Relaxed structures: SnTiS2Se2

Hydrostatic pressure was applied to SnTiS2Se2. The atoms and the lattice relaxed at each pressure.

SnTiS2Se2 (P3m1), relaxed in LDA (SIESTA):
{"group": "P3m1", "cell": {"a": 3.597, "c": 22.952}, "sites": [["S", "1a", 0, 0, 0.0044], ["S", "1b", "1/3", "2/3", 0.6279], ["S", "1c", "2/3", "1/3", 0.369], ["S", "1c", "2/3", "1/3", 0.885], ["Se", "1a", 0, 0, 0.2473], ["Se", "1a", 0, 0, 0.4893], ["Se", "1a", 0, 0, 0.7465], ["Se", "1b", "1/3", "2/3", 0.126], ["Sn", "1b", "1/3", "2/3", 0.8192], ["Sn", "1c", "2/3", "1/3", 0.562], ["Ti", "1b", "1/3", "2/3", 0.3151], ["Ti", "1c", "2/3", "1/3", 0.0583]]}

SnTiS2Se2 (P3m1), at 2 GPa, relaxed in r2SCAN+rVV10 (our DFT code):
{"group": "P3m1", "cell": {"a": 3.597, "c": 23.281}, "sites": [["S", "1a", 0, 0, 0.0043], ["S", "1b", "1/3", "2/3", 0.6256], ["S", "1c", "2/3", "1/3", 0.3699], ["S", "1c", "2/3", "1/3", 0.8822], ["Se", "1a", 0, 0, 0.2495], ["Se", "1a", 0, 0, 0.4915], ["Se", "1a", 0, 0, 0.7483], ["Se", "1b", "1/3", "2/3", 0.1245], ["Sn", "1b", "1/3", "2/3", 0.8185], ["Sn", "1c", "2/3", "1/3", 0.5617], ["Ti", "1b", "1/3", "2/3", 0.3155], ["Ti", "1c", "2/3", "1/3", 0.0586]]}

SnTiS2Se2 (P3m1), at 2 GPa, relaxed in rVV10 (our DFT code):
{"group": "P3m1", "cell": {"a": 3.655, "c": 23.149}, "sites": [["S", "1a", 0, 0, 0.0037], ["S", "1b", "1/3", "2/3", 0.628], ["S", "1c", "2/3", "1/3", 0.3699], ["S", "1c", "2/3", "1/3", 0.8843], ["Se", "1a", 0, 0, 0.248], ["Se", "1a", 0, 0, 0.4899], ["Se", "1a", 0, 0, 0.7463], ["Se", "1b", "1/3", "2/3", 0.1253], ["Sn", "1b", "1/3", "2/3", 0.8189], ["Sn", "1c", "2/3", "1/3", 0.5624], ["Ti", "1b", "1/3", "2/3", 0.3157], ["Ti", "1c", "2/3", "1/3", 0.0576]]}

SnTiS2Se2 (P3m1), at 2 GPa, relaxed in LDA (SIESTA):
{"group": "P3m1", "cell": {"a": 3.571, "c": 22.303}, "sites": [["S", "1a", 0, 0, 0.0022], ["S", "1b", "1/3", "2/3", 0.6302], ["S", "1c", "2/3", "1/3", 0.371], ["S", "1c", "2/3", "1/3", 0.8871], ["Se", "1a", 0, 0, 0.2456], ["Se", "1a", 0, 0, 0.4874], ["Se", "1a", 0, 0, 0.7443], ["Se", "1b", "1/3", "2/3", 0.1274], ["Sn", "1b", "1/3", "2/3", 0.8194], ["Sn", "1c", "2/3", "1/3", 0.5623], ["Ti", "1b", "1/3", "2/3", 0.315], ["Ti", "1c", "2/3", "1/3", 0.0581]]}

SnTiS2Se2 (P3m1), at 4 GPa, relaxed in r2SCAN+rVV10 (our DFT code):
{"group": "P3m1", "cell": {"a": 3.572, "c": 22.746}, "sites": [["S", "1a", 0, 0, 0.0027], ["S", "1b", "1/3", "2/3", 0.6274], ["S", "1c", "2/3", "1/3", 0.3713], ["S", "1c", "2/3", "1/3", 0.8838], ["Se", "1a", 0, 0, 0.248], ["Se", "1a", 0, 0, 0.49], ["Se", "1a", 0, 0, 0.7466], ["Se", "1b", "1/3", "2/3", 0.1258], ["Sn", "1b", "1/3", "2/3", 0.8186], ["Sn", "1c", "2/3", "1/3", 0.562], ["Ti", "1b", "1/3", "2/3", 0.3155], ["Ti", "1c", "2/3", "1/3", 0.0585]]}

SnTiS2Se2 (P3m1), at 4 GPa, relaxed in rVV10 (our DFT code):
{"group": "P3m1", "cell": {"a": 3.628, "c": 22.623}, "sites": [["S", "1a", 0, 0, 0.0023], ["S", "1b", "1/3", "2/3", 0.6297], ["S", "1c", "2/3", "1/3", 0.3711], ["S", "1c", "2/3", "1/3", 0.886], ["Se", "1a", 0, 0, 0.2464], ["Se", "1a", 0, 0, 0.4883], ["Se", "1a", 0, 0, 0.7448], ["Se", "1b", "1/3", "2/3", 0.1267], ["Sn", "1b", "1/3", "2/3", 0.8191], ["Sn", "1c", "2/3", "1/3", 0.5625], ["Ti", "1b", "1/3", "2/3", 0.3155], ["Ti", "1c", "2/3", "1/3", 0.0577]]}

SnTiS2Se2 (P3m1), at 4 GPa, relaxed in LDA (SIESTA):
{"group": "P3m1", "cell": {"a": 3.541, "c": 21.957}, "sites": [["S", "1a", 0, 0, 0.0006], ["S", "1b", "1/3", "2/3", 0.6315], ["S", "1c", "2/3", "1/3", 0.3726], ["S", "1c", "2/3", "1/3", 0.8884], ["Se", "1a", 0, 0, 0.2446], ["Se", "1a", 0, 0, 0.486], ["Se", "1a", 0, 0, 0.743], ["Se", "1b", "1/3", "2/3", 0.1283], ["Sn", "1b", "1/3", "2/3", 0.8195], ["Sn", "1c", "2/3", "1/3", 0.5624], ["Ti", "1b", "1/3", "2/3", 0.3152], ["Ti", "1c", "2/3", "1/3", 0.0578]]}

SnTiS2Se2 (P3m1), at 6 GPa, relaxed in r2SCAN+rVV10 (our DFT code):
{"group": "P3m1", "cell": {"a": 3.549, "c": 22.349}, "sites": [["S", "1a", 0, 0, 0.0015], ["S", "1b", "1/3", "2/3", 0.6287], ["S", "1c", "2/3", "1/3", 0.3723], ["S", "1c", "2/3", "1/3", 0.885], ["Se", "1a", 0, 0, 0.2467], ["Se", "1a", 0, 0, 0.4889], ["Se", "1a", 0, 0, 0.7454], ["Se", "1b", "1/3", "2/3", 0.1269], ["Sn", "1b", "1/3", "2/3", 0.8187], ["Sn", "1c", "2/3", "1/3", 0.5621], ["Ti", "1b", "1/3", "2/3", 0.3154], ["Ti", "1c", "2/3", "1/3", 0.0584]]}

SnTiS2Se2 (P3m1), at 6 GPa, relaxed in rVV10 (our DFT code):
{"group": "P3m1", "cell": {"a": 3.601, "c": 22.265}, "sites": [["S", "1a", 0, 0, 0.0012], ["S", "1b", "1/3", "2/3", 0.6308], ["S", "1c", "2/3", "1/3", 0.3722], ["S", "1c", "2/3", "1/3", 0.8873], ["Se", "1a", 0, 0, 0.2453], ["Se", "1a", 0, 0, 0.4871], ["Se", "1a", 0, 0, 0.7437], ["Se", "1b", "1/3", "2/3", 0.1276], ["Sn", "1b", "1/3", "2/3", 0.8193], ["Sn", "1c", "2/3", "1/3", 0.5625], ["Ti", "1b", "1/3", "2/3", 0.3153], ["Ti", "1c", "2/3", "1/3", 0.0577]]}

SnTiS2Se2 (P3m1), at 6 GPa, relaxed in LDA (SIESTA):
{"group": "P3m1", "cell": {"a": 3.515, "c": 21.709}, "sites": [["S", "1a", 0, 0, 0.9994], ["S", "1b", "1/3", "2/3", 0.6326], ["S", "1c", "2/3", "1/3", 0.3738], ["S", "1c", "2/3", "1/3", 0.8893], ["Se", "1a", 0, 0, 0.244], ["Se", "1a", 0, 0, 0.4852], ["Se", "1a", 0, 0, 0.7419], ["Se", "1b", "1/3", "2/3", 0.1288], ["Sn", "1b", "1/3", "2/3", 0.8196], ["Sn", "1c", "2/3", "1/3", 0.5626], ["Ti", "1b", "1/3", "2/3", 0.3154], ["Ti", "1c", "2/3", "1/3", 0.0575]]}

SnTiS2Se2 (P3m1), at 8 GPa, relaxed in r2SCAN+rVV10 (our DFT code):
{"group": "P3m1", "cell": {"a": 3.527, "c": 22.041}, "sites": [["S", "1a", 0, 0, 0.0007], ["S", "1b", "1/3", "2/3", 0.6297], ["S", "1c", "2/3", "1/3", 0.3731], ["S", "1c", "2/3", "1/3", 0.8861], ["Se", "1a", 0, 0, 0.2457], ["Se", "1a", 0, 0, 0.4879], ["Se", "1a", 0, 0, 0.7444], ["Se", "1b", "1/3", "2/3", 0.1278], ["Sn", "1b", "1/3", "2/3", 0.8188], ["Sn", "1c", "2/3", "1/3", 0.5622], ["Ti", "1b", "1/3", "2/3", 0.3153], ["Ti", "1c", "2/3", "1/3", 0.0585]]}

SnTiS2Se2 (P3m1), at 8 GPa, relaxed in rVV10 (our DFT code):
{"group": "P3m1", "cell": {"a": 3.575, "c": 21.996}, "sites": [["S", "1a", 0, 0, 0.0002], ["S", "1b", "1/3", "2/3", 0.6317], ["S", "1c", "2/3", "1/3", 0.3731], ["S", "1c", "2/3", "1/3", 0.8882], ["Se", "1a", 0, 0, 0.2444], ["Se", "1a", 0, 0, 0.4861], ["Se", "1a", 0, 0, 0.7428], ["Se", "1b", "1/3", "2/3", 0.1284], ["Sn", "1b", "1/3", "2/3", 0.8194], ["Sn", "1c", "2/3", "1/3", 0.5625], ["Ti", "1b", "1/3", "2/3", 0.3152], ["Ti", "1c", "2/3", "1/3", 0.0577]]}

SnTiS2Se2 (P3m1), at 8 GPa, relaxed in LDA (SIESTA):
{"group": "P3m1", "cell": {"a": 3.493, "c": 21.512}, "sites": [["S", "1a", 0, 0, 0.9985], ["S", "1b", "1/3", "2/3", 0.6334], ["S", "1c", "2/3", "1/3", 0.3746], ["S", "1c", "2/3", "1/3", 0.89], ["Se", "1a", 0, 0, 0.2434], ["Se", "1a", 0, 0, 0.4845], ["Se", "1a", 0, 0, 0.7411], ["Se", "1b", "1/3", "2/3", 0.1293], ["Sn", "1b", "1/3", "2/3", 0.8196], ["Sn", "1c", "2/3", "1/3", 0.5627], ["Ti", "1b", "1/3", "2/3", 0.3155], ["Ti", "1c", "2/3", "1/3", 0.0574]]}
